Relaxed structures: C6H4BrNO2

In C6H4BrNO2 at 2 GPa, every N atom was replaced by P or As. Each began in the structure of C6H4BrNO2, and the atoms and the lattice relaxed at 2 GPa within its symmetry.

C6H4BrNO2 (P1), at 2 GPa, relaxed in HSE06+D3 (VASP):
14
Lattice="3.609 0.0323 -0.1167 0.128 6.8448 0.1508 1.0419 3.4239 6.0222" pbc="T T T"
H 3.003 4.332 0.303
H 0.3 6.532 0.663
C 2.972 4.57 1.358
Br 1.776 2.088 1.589
N 3.438 5.757 1.715
C 2.472 3.667 2.284
C 3.404 6.121 2.998
H 3.774 7.106 3.248
C 2.456 4.01 3.629
C 2.91 5.281 3.971
C 2.009 3.077 4.711
O 2.281 8.714 4.796
H 2.892 5.6 5.001
O 1.485 3.723 5.72

C6H4BrNO2 (P1), at 2 GPa, relaxed in rVV10 (our DFT code):
14
Lattice="3.5669 0.0472 -0.144 0.1538 6.8084 0.1373 0.9982 3.3984 6.0259" pbc="T T T"
H 2.993 4.302 0.263
H 0.305 6.487 0.67
C 2.955 4.543 1.325
Br 1.724 2.041 1.551
N 3.426 5.743 1.683
C 2.444 3.644 2.261
C 3.378 6.119 2.979
H 3.748 7.112 3.227
C 2.414 3.992 3.615
C 2.868 5.277 3.956
C 1.958 3.052 4.701
O 2.263 8.64 4.778
H 2.839 5.605 4.991
O 1.411 3.708 5.715

C6H4BrPO2 (P1), at 2 GPa, relaxed in HSE06+D3 (VASP):
14
Lattice="3.6793 0.2979 -0.1375 0.6336 7.3872 -0.3756 1.2925 3.291 6.0088" pbc="T T T"
H 0.943 7.284 -0.247
H 3.146 4.37 0.015
C 3.21 4.735 1.033
P 3.75 6.344 1.24
Br 2.211 2.201 1.594
C 2.854 3.902 2.072
C 3.625 6.565 2.93
H 3.869 7.544 3.326
C 2.87 4.28 3.413
C 3.201 5.579 3.796
O 3.666 9.573 4.193
C 2.58 3.309 4.502
H 3.145 5.802 4.854
O 1.808 3.848 5.436

C6H4BrPO2 (P1), at 2 GPa, relaxed in rVV10 (our DFT code):
14
Lattice="3.6325 0.3579 -0.1591 0.7453 7.4248 -0.4044 1.293 3.3011 5.9655" pbc="T T T"
H 1.083 7.306 -0.26
H 3.123 4.423 -0.056
C 3.203 4.789 0.967
P 3.75 6.424 1.165
Br 2.209 2.216 1.551
C 2.866 3.956 2.023
C 3.63 6.642 2.881
H 3.872 7.63 3.276
C 2.889 4.334 3.373
C 3.211 5.649 3.756
O 3.847 9.646 4.121
C 2.622 3.346 4.463
H 3.156 5.876 4.822
O 1.829 3.874 5.415

C6H4BrPO2 (P1), at 2 GPa, relaxed in r2SCAN+D3(BJ) (our DFT code):
14
Lattice="3.6137 0.323 -0.1706 0.6753 7.4039 -0.3603 1.2339 3.3212 5.9689" pbc="T T T"
H 0.995 7.31 -0.219
H 3.123 4.377 -0.019
C 3.178 4.754 0.994
P 3.699 6.38 1.19
Br 2.198 2.206 1.569
C 2.823 3.929 2.041
C 3.553 6.61 2.886
H 3.783 7.594 3.278
C 2.812 4.318 3.381
C 3.124 5.628 3.756
O 3.642 9.629 4.179
C 2.523 3.35 4.474
H 3.049 5.859 4.812
O 1.759 3.9 5.413

C6H4BrAsO2 (P1), at 2 GPa, relaxed in HSE06+D3 (VASP):
14
Lattice="3.7168 0.411 -0.1342 0.9076 7.5129 -0.4879 1.4249 3.2844 5.9707" pbc="T T T"
H 1.303 7.455 -0.415
H 3.301 4.421 -0.064
C 3.375 4.808 0.943
As 3.963 6.538 1.114
Br 2.4 2.285 1.571
C 3.042 4.006 2.007
C 3.788 6.71 2.928
C 3.064 4.39 3.348
H 4.015 7.681 3.352
C 3.369 5.691 3.751
O 4.219 9.816 4.017
C 2.808 3.404 4.43
H 3.297 5.886 4.815
O 1.998 3.902 5.358

C6H4BrAsO2 (P1), at 2 GPa, relaxed in rVV10 (our DFT code):
14
Lattice="3.6704 0.4888 -0.1535 1.0524 7.5438 -0.5342 1.4451 3.2831 5.9339" pbc="T T T"
H 1.509 7.474 -0.45
H 3.274 4.479 -0.14
C 3.371 4.867 0.873
As 3.985 6.626 1.034
Br 2.407 2.301 1.533
C 3.068 4.066 1.955
C 3.815 6.792 2.883
C 3.107 4.446 3.306
H 4.04 7.771 3.308
C 3.401 5.763 3.712
O 4.473 9.883 3.919
C 2.884 3.438 4.385
H 3.334 5.957 4.785
O 2.05 3.917 5.335

C6H4BrAsO2 (P1), at 2 GPa, relaxed in r2SCAN+D3(BJ) (our DFT code):
14
Lattice="3.6471 0.4483 -0.163 0.9693 7.5225 -0.4727 1.3807 3.3164 5.9499" pbc="T T T"
H 1.396 7.482 -0.385
H 3.267 4.437 -0.087
C 3.34 4.835 0.917
As 3.915 6.576 1.076
Br 2.393 2.294 1.562
C 3.017 4.04 1.989
C 3.728 6.759 2.893
C 3.021 4.432 3.329
H 3.944 7.735 3.311
C 3.307 5.745 3.723
O 4.236 9.868 4.015
C 2.771 3.449 4.415
H 3.224 5.948 4.785
O 1.972 3.958 5.354
